Ag2MnC2O6 (P21/c)

The starting structure is that of Na2CuC2O6 (P21/c), with Cu replaced by Mn, and Na replaced by Ag.

VASP relaxed the atoms and the lattice in PBE+U, with PBE PAW potentials (C, O, Mn_pv, Ag), a 520 eV cutoff, Gaussian smearing of 0.05 eV, U = 3.9 eV on Mn d and 4×3×3 k-points along the computed cell's own vectors. r2SCAN was run once at that geometry, with no U, from the same starting spins. The spins are collinear and spin–orbit coupling is left out, so no moment has an orbital part. An atom's moment is the part within a sphere round it, so the atoms' moments needn't add up to the cell's. In a test, such moments on V to Ni lay typically 0.2 to 0.4 μB from measured ordered moments. In a test, a search of spin orders like the one below ended with antiparallel spins for three in four known antiferromagnets, and with parallel ones for seven in eight ferromagnets.

Computing times, on virtual CPUs of a shared Intel Xeon server
Method | k-points | Work | Runs | Total CPU time
PBE+U (VASP) | 4×3×3 | 1 cell of 22 atoms, relaxed | 5 | 76 min
r2SCAN (VASP) | 4×3×3 | 1 cell of 22 atoms, fixed geometry | 1 | 40 min
A total includes any relaxation, mostly from another method's geometry, and further runs for band edges, spin states, other properties or references, whose cells and meshes can differ.

The atoms moved far, or the cell changed much in shape, as it relaxed. So its bonds may not be those of the starting structure. The PBE+U formation energy is against the pure elements, each relaxed by the same method but with no U on Mn. It includes the fitted corrections of Wang et al. (2021) that the Materials Project uses: −0.687 eV for each O and −1.668 eV for each Mn. In a test on known compounds, such values lay typically 0.05 eV per atom from measured enthalpies, and over 0.18 in one case of ten. It doesn't show whether the crystal is stable against other compounds.

The crystal is monoclinic (P21/c). Its 22-atom cell in fractional coordinates:
a, b, c = 5.863, 7.567, 8.646 Å; α, β, γ = 90°, 106.77°, 90°
C 0.882 0.7918 0.2072
C 0.118 0.2918 0.2928
C 0.118 0.2082 0.7928
C 0.882 0.7082 0.7072
O 0.7264 0.8993 0.1159
O 0.2736 0.3993 0.3841
O 0.8287 0.8096 0.8116
O 0.1713 0.3096 0.6884
O 0.1713 0.1904 0.1884
O 0.8287 0.6904 0.3116
O 0.0939 0.7079 0.6864
O 0.9061 0.2079 0.8136
O 0.9061 0.2921 0.3136
O 0.0939 0.7921 0.1864
O 0.7264 0.6007 0.6159
O 0.2736 0.1007 0.8841
Mn 0 0.5 0.5
Mn 0 0 0
Ag 0.5547 0.3268 0.6934
Ag 0.4453 0.8268 0.8066
Ag 0.4453 0.6732 0.3066
Ag 0.5547 0.1732 0.1934

Spin moments in μB, in the same order of atoms:
PBE+U: 0.00 0.00 0.00 0.00 −0.01 0.01 −0.01 0.01 −0.01 0.01 0.01 −0.01 0.01 −0.01 0.01 −0.01 4.64 −4.64 0.00 0.00 0.00 0.00
r2SCAN: 0.00 0.00 0.00 0.00 −0.02 0.02 −0.02 0.02 −0.02 0.02 0.02 −0.02 0.02 −0.02 0.02 −0.02 4.57 −4.57 0.00 0.00 0.00 0.00

Net spin moment of the 22-atom cell: PBE+U gives 0.00 μB, r2SCAN gives 0.00 μB
Formation energy: PBE+U gives −1.459 eV/atom
Volume: PBE+U gives 16.69 Å³ per atom

In PBE+U the state given has antiparallel spins that cancel, and a gap at the computed k-points. Its spins started with sizes of 5 μB on Mn. The crystal was first relaxed from a start with parallel spins, and one other pattern of signs was then tried at that geometry. That lay 2 meV per atom of Mn below the first state, so it was relaxed in its turn and is the one given. The first had parallel spins, with a net moment of 10.00 μB for this cell. So small a difference leaves the true order open. The relaxation kept the symmetry of the atoms and their starting spins. Any distortions of under 0.02 Å were then averaged out.